Relaxed structures: W5Co

A uniaxial stress strained W5Co along [100]. Positive strain is tensile. Indices refer to the conventional cell of the ordered crystal (Cmmm). On the cubic axes of the simpler crystal in which Co and W aren't told apart, [100] is of the type <110>. The atoms and the rest of the lattice relaxed, so that the only stress is the imposed one.

W5Co (Cmmm), spin-polarized, relaxed in PBEsol:
{"group": "Cmmm", "cell": {"a": 4.351, "b": 13.014, "c": 3.162}, "sites": [["Co", "2c", 0, 0.5, 0.5], ["W", "2a", 0, 0, 0], ["W", "4i", 0, 0.3359, 0], ["W", "4j", 0, 0.1635, 0.5]]}

W5Co (Cmmm), -0.75% uniaxial strain along [100], spin-polarized, relaxed in PBEsol:
{"group": "Cmmm", "cell": {"a": 4.318, "b": 13.028, "c": 3.174}, "sites": [["Co", "2c", 0, 0.5, 0.5], ["W", "2a", 0, 0, 0], ["W", "4i", 0, 0.3359, 0], ["W", "4j", 0, 0.1632, 0.5]]}

W5Co (Cmmm), -0.75% uniaxial strain along [100], spin-polarized, relaxed in HSE06 (doubtful):
{"group": "Cmmm", "cell": {"a": 4.357, "b": 13.206, "c": 3.168}, "sites": [["Co", "2c", 0, 0.5, 0.5], ["W", "2a", 0, 0, 0], ["W", "4i", 0, 0.3349, 0], ["W", "4j", 0, 0.1642, 0.5]]}

W5Co (Cmmm), -1.5% uniaxial strain along [100], spin-polarized, relaxed in PBEsol:
{"group": "Cmmm", "cell": {"a": 4.285, "b": 13.039, "c": 3.187}, "sites": [["Co", "2c", 0, 0.5, 0.5], ["W", "2a", 0, 0, 0], ["W", "4i", 0, 0.3359, 0], ["W", "4j", 0, 0.163, 0.5]]}

W5Co (Cmmm), -1.5% uniaxial strain along [100], spin-polarized, relaxed in HSE06 (doubtful):
{"group": "Cmmm", "cell": {"a": 4.324, "b": 13.221, "c": 3.177}, "sites": [["Co", "2c", 0, 0.5, 0.5], ["W", "2a", 0, 0, 0], ["W", "4i", 0, 0.3349, 0], ["W", "4j", 0, 0.164, 0.5]]}

W5Co (Cmmm), -2.25% uniaxial strain along [100], spin-polarized, relaxed in PBEsol:
{"group": "Cmmm", "cell": {"a": 4.253, "b": 13.049, "c": 3.201}, "sites": [["Co", "2c", 0, 0.5, 0.5], ["W", "2a", 0, 0, 0], ["W", "4i", 0, 0.3359, 0], ["W", "4j", 0, 0.1627, 0.5]]}

W5Co (Cmmm), -2.25% uniaxial strain along [100], spin-polarized, relaxed in HSE06 (doubtful):
{"group": "Cmmm", "cell": {"a": 4.291, "b": 13.235, "c": 3.189}, "sites": [["Co", "2c", 0, 0.5, 0.5], ["W", "2a", 0, 0, 0], ["W", "4i", 0, 0.3349, 0], ["W", "4j", 0, 0.1639, 0.5]]}

W5Co (Cmmm), -2.25% uniaxial strain along [100], other dimensions held, spin-polarized, relaxed in PBEsol:
{"group": "Cmmm", "cell": {"a": 4.253, "b": 13.013, "c": 3.162}, "sites": [["Co", "2c", 0, 0.5, 0.5], ["W", "2a", 0, 0, 0], ["W", "4i", 0, 0.3359, 0], ["W", "4j", 0, 0.1629, 0.5]]}

W5Co (Cmmm), -2.25% uniaxial strain along [100], other dimensions held, spin-polarized, relaxed in HSE06 (doubtful):
{"group": "Cmmm", "cell": {"a": 4.291, "b": 13.185, "c": 3.159}, "sites": [["Co", "2c", 0, 0.5, 0.5], ["W", "2a", 0, 0, 0], ["W", "4i", 0, 0.335, 0], ["W", "4j", 0, 0.164, 0.5]]}
